Relaxed structures from a DFT study of H on P's site in GaP (F-43m); neutral, H relaxed off the site, like an interstitial beside a vacancy

They can include metastable forms, forms that only their symmetry keeps from distorting, and reference structures, such as a clean host or a free molecule. Many lattices were held, and may come from another functional.

A supercell with the defect (32 Ga, 1 H and 31 P atoms), relaxed in r2SCAN:
64
Lattice="0 10.9335 0 -10.9335 0 0 0 0 10.9335" pbc="T T T"
Ga -5.524 5.401 0.01
Ga -2.658 8.267 0.01
P -6.997 3.928 1.269
P -4.091 6.834 1.341
P -1.186 9.74 1.269
P -4.091 1.367 1.351
P -1.253 3.996 1.396
P -9.558 6.834 1.351
P -6.929 9.672 1.396
H -9.559 1.367 2.593
Ga -5.501 2.743 2.67
Ga -8.182 5.424 2.67
Ga -2.697 5.44 2.709
Ga -5.485 8.228 2.709
Ga -0.001 8.244 2.67
Ga -2.682 10.924 2.67
Ga -8.272 0.081 2.912
Ga -10.844 2.653 2.912
P -4.115 4.098 4.049
P -6.828 6.81 4.049
P -1.355 6.858 4.049
P -4.068 9.57 4.049
P -1.388 1.328 4.14
P -6.796 1.406 4.14
P -9.519 4.13 4.14
P -9.597 9.538 4.14
Ga -2.765 2.75 5.449
Ga -5.453 5.473 5.44
Ga -0.008 5.507 5.449
Ga -8.175 8.161 5.449
Ga -2.73 8.195 5.441
Ga -5.418 10.918 5.449
Ga -8.17 2.755 5.514
Ga -0.013 10.913 5.514
P -9.558 1.367 6.83
P -4.092 1.367 6.838
P -1.395 4.138 6.783
P -9.558 6.834 6.838
P -4.091 6.834 6.82
P -6.788 9.53 6.784
P -6.799 4.126 6.852
P -1.384 9.542 6.852
Ga -0.033 2.775 8.135
Ga -8.15 10.892 8.135
Ga -5.455 2.739 8.216
Ga -8.186 5.471 8.216
Ga -2.736 5.479 8.209
Ga -10.93 8.197 8.216
Ga -5.446 8.189 8.208
Ga -2.728 10.929 8.216
P -6.843 1.344 9.525
P -1.34 1.391 9.525
P -9.581 4.082 9.524
P -9.535 9.586 9.525
P -4.082 4.097 9.588
P -6.828 6.844 9.588
P -1.354 6.824 9.588
P -4.101 9.571 9.588
Ga -10.569 0.356 10.841
Ga -8.547 2.378 10.841
Ga -5.491 0.017 10.931
Ga -2.691 2.717 10.932
Ga -10.908 5.434 10.931
Ga -8.208 8.234 10.931

A supercell with the defect (108 Ga, 1 H and 107 P atoms), relaxed in r2SCAN:
216
Lattice="0 16.4002 0 -16.4002 0 0 0 0 16.4002" pbc="T T T"
Ga -5.457 0.006 0.003
Ga -8.21 2.728 0.003
Ga -11.043 5.357 0.013
Ga -5.457 5.458 0.005
Ga -13.673 8.19 0.003
Ga -8.223 8.177 0.009
Ga -2.725 8.19 0.005
Ga -16.394 10.943 0.003
Ga -10.942 10.943 0.005
Ga -5.443 10.957 0.009
Ga -8.21 13.675 0.005
Ga -2.624 13.776 0.013
P -12.498 3.902 1.29
P -9.623 6.777 1.347
P -4.044 12.356 1.347
P -1.168 15.232 1.29
P -9.587 1.367 1.365
P -4.08 1.367 1.365
P -1.243 3.976 1.401
P -6.835 4.095 1.365
P -15.033 6.813 1.365
P -4.063 6.796 1.376
P -12.305 9.565 1.365
P -6.833 9.567 1.362
P -1.362 9.569 1.365
P -15.034 12.32 1.365
P -9.604 12.337 1.376
P -6.832 15.038 1.365
P -12.424 15.158 1.401
H -15.033 1.367 2.599
Ga -8.207 0.006 2.723
Ga -10.987 2.741 2.694
Ga -5.46 2.727 2.723
Ga -13.659 5.413 2.694
Ga -2.67 5.403 2.732
Ga -8.217 5.461 2.721
Ga -16.394 8.193 2.723
Ga -10.939 8.183 2.721
Ga -5.454 8.188 2.726
Ga -13.673 10.941 2.723
Ga -8.213 10.946 2.726
Ga -2.727 10.951 2.721
Ga -10.997 13.73 2.732
Ga -5.45 13.673 2.721
Ga -0.008 13.72 2.694
Ga -2.68 16.392 2.694
Ga -13.755 0.088 2.929
Ga -16.312 2.645 2.929
P -6.833 1.367 4.088
P -9.595 4.091 4.074
P -4.092 4.091 4.096
P -12.309 6.805 4.074
P -6.84 6.83 4.084
P -1.358 6.826 4.096
P -15.033 9.567 4.088
P -9.57 9.56 4.084
P -4.097 9.574 4.084
P -12.309 12.308 4.096
P -6.826 12.303 4.084
P -1.358 12.328 4.074
P -9.574 15.042 4.096
P -4.072 15.042 4.074
P -1.389 1.331 4.165
P -12.278 1.402 4.165
P -14.998 4.122 4.165
P -15.069 15.012 4.165
Ga -5.454 0 5.443
Ga -8.213 2.733 5.443
Ga -13.667 8.187 5.443
Ga 0 10.946 5.443
Ga -2.749 2.745 5.496
Ga -13.646 2.754 5.536
Ga -10.932 5.468 5.458
Ga -5.469 5.469 5.452
Ga -0.011 5.482 5.496
Ga -8.199 8.201 5.458
Ga -2.736 8.202 5.452
Ga -10.931 10.932 5.452
Ga -5.468 10.932 5.458
Ga -13.656 13.651 5.496
Ga -8.198 13.664 5.452
Ga -2.734 13.666 5.458
Ga -10.918 16.389 5.496
Ga -0.021 16.379 5.536
P -9.556 1.372 6.841
P -4.111 1.361 6.841
P -6.844 4.101 6.813
P -15.028 6.844 6.841
P -9.566 6.834 6.826
P -4.105 6.839 6.822
P -12.3 9.557 6.813
P -6.833 9.567 6.828
P -1.367 9.577 6.813
P -15.039 12.289 6.841
P -9.561 12.295 6.822
P -4.101 12.299 6.826
P -6.823 15.033 6.813
P -15.033 1.367 6.859
P -12.277 4.123 6.87
P -1.373 4.107 6.85
P -12.294 15.027 6.85
P -1.389 15.011 6.87
Ga -10.917 2.737 8.217
Ga -5.485 2.737 8.193
Ga -0.005 2.738 8.215
Ga -13.663 5.483 8.217
Ga -8.198 5.468 8.194
Ga -2.746 5.48 8.204
Ga -10.932 8.202 8.194
Ga -5.468 8.202 8.199
Ga -0.003 8.218 8.193
Ga -13.664 10.915 8.193
Ga -8.198 10.932 8.199
Ga -2.735 10.932 8.194
Ga -10.92 13.654 8.204
Ga -5.469 13.665 8.194
Ga -0.004 13.65 8.217
Ga -13.662 16.395 8.215
Ga -8.182 16.397 8.193
Ga -2.75 16.396 8.217
P -12.291 1.367 9.568
P -6.833 1.367 9.573
P -1.376 1.367 9.568
P -15.034 4.109 9.568
P -9.552 4.105 9.578
P -4.121 4.107 9.556
P -12.295 6.848 9.578
P -6.835 6.835 9.567
P -1.374 6.855 9.556
P -15.033 9.567 9.573
P -9.566 9.565 9.567
P -4.101 9.569 9.567
P -12.293 12.279 9.556
P -6.831 12.299 9.567
P -1.372 12.286 9.578
P -15.033 15.024 9.568
P -9.545 15.026 9.556
P -4.114 15.028 9.578
Ga -5.473 0 10.948
Ga 0.001 0.001 10.928
Ga -13.668 2.732 10.928
Ga -8.194 2.733 10.948
Ga -2.755 2.739 10.916
Ga -10.928 5.472 10.937
Ga -5.475 5.47 10.943
Ga -0.005 5.488 10.916
Ga -13.667 8.206 10.948
Ga -8.201 8.199 10.938
Ga -2.736 8.209 10.943
Ga -10.931 10.925 10.943
Ga -5.466 10.934 10.938
Ga 0 10.928 10.948
Ga -13.662 13.645 10.916
Ga -8.192 13.664 10.943
Ga -2.739 13.661 10.937
Ga -10.912 16.395 10.916
P -15.033 1.367 12.286
P -9.568 1.362 12.303
P -4.099 1.371 12.303
P -12.3 4.101 12.288
P -6.832 4.101 12.32
P -1.395 4.128 12.252
P -15.038 6.832 12.303
P -9.566 6.835 12.311
P -4.105 6.839 12.307
P -12.3 9.568 12.32
P -6.833 9.567 12.305
P -1.367 9.565 12.32
P -15.029 12.302 12.303
P -9.561 12.295 12.307
P -4.101 12.299 12.311
P -12.272 15.005 12.252
P -6.835 15.033 12.32
P -1.367 15.033 12.288
Ga -0.037 2.77 13.601
Ga -13.63 16.364 13.601
Ga -8.211 0 13.683
Ga -2.717 0.004 13.662
Ga -10.95 2.73 13.662
Ga -5.456 2.733 13.683
Ga -13.671 5.45 13.662
Ga -8.211 5.463 13.686
Ga -2.736 5.469 13.667
Ga -10.937 8.19 13.686
Ga -5.47 8.204 13.677
Ga 0 8.189 13.683
Ga -13.667 10.944 13.683
Ga -8.196 10.93 13.677
Ga -2.73 10.944 13.686
Ga -16.396 13.683 13.662
Ga -10.931 13.665 13.667
Ga -5.456 13.671 13.686
P -12.327 1.346 14.992
P -6.833 1.367 15.041
P -1.34 1.387 14.992
P -15.054 4.073 14.992
P -9.589 4.085 15.04
P -12.315 6.811 15.04
P -6.833 6.829 15.046
P -15.033 9.567 15.041
P -9.571 9.568 15.046
P -4.095 9.566 15.046
P -6.834 12.305 15.046
P -1.351 12.322 15.04
P -4.078 15.049 15.04
P -15.013 15.06 14.992
P -4.077 4.094 15.051
P -1.361 6.81 15.051
P -12.306 12.323 15.051
P -9.59 15.039 15.051
Ga -16.028 0.373 16.313
Ga -14.039 2.361 16.313
Ga -10.977 0.021 16.398
Ga -2.69 2.712 16.398
Ga -16.379 5.423 16.398
Ga -13.688 13.711 16.398

A supercell with the defect (32 Ga, 1 H and 31 P atoms), relaxed in HSE06 with r2SCAN's correction to the forces for the k-mesh:
64
Lattice="0 10.9251 0 -10.9251 0 0 0 0 10.9251" pbc="T T T"
Ga -5.496 0.017 0.01
Ga -2.699 2.716 0.011
Ga -10.909 5.431 0.011
Ga -5.53 5.397 0.023
Ga -8.211 8.228 0.011
Ga -2.665 8.262 0.024
P -7.003 3.924 1.274
P -1.191 9.736 1.276
P -4.097 1.367 1.362
P -1.261 3.994 1.407
P -9.559 6.83 1.362
P -4.097 6.83 1.35
P -6.932 9.665 1.407
H -9.559 1.368 2.603
Ga -5.508 2.743 2.678
Ga -8.184 5.419 2.678
Ga -2.705 5.437 2.717
Ga -5.49 8.221 2.717
Ga -0.011 8.239 2.679
Ga -2.688 10.915 2.679
Ga -8.271 0.078 2.927
Ga -10.849 2.656 2.927
P -1.396 1.327 4.15
P -6.798 1.408 4.149
P -9.519 4.129 4.149
P -4.121 4.095 4.057
P -6.831 6.806 4.057
P -1.363 6.854 4.057
P -9.6 9.531 4.15
P -4.073 9.564 4.057
Ga -5.458 5.469 5.448
Ga -2.737 8.189 5.448
Ga -2.773 2.748 5.457
Ga -8.174 2.753 5.523
Ga -0.016 5.504 5.457
Ga -8.179 8.154 5.457
Ga -5.423 10.91 5.457
Ga -0.022 10.905 5.523
P -9.56 1.367 6.838
P -4.097 1.368 6.844
P -1.403 4.136 6.789
P -9.559 6.83 6.844
P -4.097 6.83 6.826
P -6.791 9.524 6.789
P -6.802 4.124 6.858
P -1.391 9.535 6.859
Ga -0.043 2.774 8.141
Ga -8.153 10.884 8.142
Ga -5.46 2.738 8.222
Ga -8.189 5.468 8.222
Ga -2.743 5.475 8.214
Ga -5.451 8.183 8.214
Ga -0.006 8.191 8.222
Ga -2.736 10.921 8.222
P -6.846 1.344 9.528
P -1.348 1.391 9.529
P -9.583 4.081 9.528
P -9.536 9.579 9.529
P -4.087 4.095 9.592
P -6.832 6.84 9.592
P -1.362 6.82 9.592
P -4.106 9.565 9.592
Ga -10.568 0.359 10.839
Ga -8.552 2.375 10.839

A supercell with the defect (32 Ga, 1 H and 31 P atoms), relaxed in PBEsol with r2SCAN's correction to the forces for the k-mesh:
64
Lattice="0 10.9486 0 -10.9486 0 0 0 0 10.9486" pbc="T T T"
Ga -5.508 0.016 0.01
Ga -2.705 2.72 0.01
Ga -10.932 5.44 0.01
Ga -5.545 5.404 0.027
Ga -8.229 8.244 0.01
Ga -2.668 8.281 0.027
P -7.025 3.923 1.27
P -1.185 9.764 1.27
P -4.105 1.369 1.364
P -1.264 4.003 1.408
P -9.579 6.844 1.364
P -4.105 6.844 1.35
P -6.946 9.685 1.408
H -9.579 1.369 2.588
Ga -5.522 2.748 2.681
Ga -8.201 5.427 2.681
Ga -2.711 5.447 2.723
Ga -5.502 8.238 2.723
Ga -0.012 8.258 2.681
Ga -2.691 10.936 2.681
Ga -8.293 0.081 2.917
Ga -10.868 2.655 2.917
P -4.131 4.103 4.062
P -6.845 6.817 4.062
P -1.365 6.87 4.062
P -4.079 9.584 4.062
P -1.399 1.33 4.155
P -6.811 1.409 4.155
P -9.54 4.137 4.155
P -9.619 9.55 4.155
Ga -8.192 2.756 5.533
Ga -2.78 2.754 5.468
Ga -5.469 5.479 5.459
Ga -0.018 5.516 5.468
Ga -8.195 8.169 5.468
Ga -2.743 8.205 5.459
Ga -5.433 10.931 5.468
Ga -0.021 10.928 5.533
P -1.406 4.145 6.804
P -4.105 6.844 6.84
P -6.804 9.542 6.804
P -9.579 1.369 6.854
P -4.105 1.369 6.861
P -6.817 4.132 6.872
P -9.579 6.844 6.861
P -1.394 9.555 6.872
Ga -5.474 2.742 8.243
Ga -0.042 2.778 8.162
Ga -8.206 5.475 8.243
Ga -2.751 5.486 8.234
Ga -5.462 8.198 8.234
Ga -0.006 8.21 8.243
Ga -8.17 10.906 8.162
Ga -2.739 10.942 8.243
P -6.866 1.35 9.557
P -1.344 1.389 9.557
P -9.599 4.082 9.557
P -4.096 4.103 9.614
P -1.364 6.834 9.614
P -6.846 6.853 9.614
P -9.56 9.605 9.557
P -4.114 9.584 9.614
Ga -10.582 0.367 10.891
Ga -8.58 2.369 10.891
